Monoclinic WTaAs3 from first principles

The starting structure is that of W2As3 (C2/m), with half of the W replaced by Ta in one ordered arrangement.

Method
Structure relaxed by r2SCAN in our DFT code. Also run on that structure: the hybrid HSE06 (our DFT code). Relaxed separately: PBEsol (our DFT code) and the machine-learned potential PET-OMat-S.

Computing times, on virtual CPUs of a shared AMD EPYC server
Method | k-points | One run
r2SCAN (our DFT code) | 10×10×10 | 5 min on 4 CPUs
r2SCAN (VASP) | 10×10×10 | not given
PBEsol (our DFT code) | 10×10×10 | 2.4 min on 2 CPUs
r2SCAN+SOC (our DFT code) | 10×10×10 | 7.7 min on 12 CPUs
HSE06 (our DFT code) | 10×10×10 | 9 min on 16 CPUs
HISS (our DFT code) | 10×10×10 | 9.6 min on 16 CPUs
PET-OMat-S | n/a | under 1 s on 1 CPU
One run is the wall time to compute the 10-atom cell from scratch, at fixed geometry with those k-points, plus any analysis of its bands, orbitals and charges, which differs between methods.

HSE06 tends to make a metal's bands too wide and its moments too large, so a GGA is often nearer to measurement. The density of states is a broadened average over interpolated bands, and can be 20% or more from the value at the Fermi level itself.

Structure
data_WTaAs3
_symmetry_space_group_name_H-M 'C2/m'
_symmetry_Int_Tables_number 12
_cell_length_a 13.771
_cell_length_b 3.332
_cell_length_c 9.96
_cell_angle_alpha 90
_cell_angle_beta 126.61
_cell_angle_gamma 90
loop_
_atom_site_label
_atom_site_fract_x
_atom_site_fract_y
_atom_site_fract_z
As1 0.105 0 0.6313
As2 0.586 0 0.3109
As3 0.1278 0 0.036
Ta1 0.2477 0 0.3632
W1 0.3478 0 0.1306

Properties
Property | r2SCAN | HSE06 | PBEsol | PET-OMat-S
Formation energy (eV/atom) | −0.252 | n/a | −0.245 | −0.194
Volume per atom (Å³) | 18.34 | n/a | 17.74 | 18.59
Bulk modulus (GPa) | n/a | n/a | n/a | 122
Density of states at E_F (states/eV per atom) | 0.37 | 0.28 | 0.42 | n/a
Highest phonon at Γ (cm⁻¹) | n/a | n/a | 274 | 276

It has no band gap in r2SCAN, and the states at the Fermi level are mainly Ta d, W d and As p. It has none in HSE06 or HISS either.

Stability
At 0 K, PBEsol finds no imaginary vibration at the zone centre.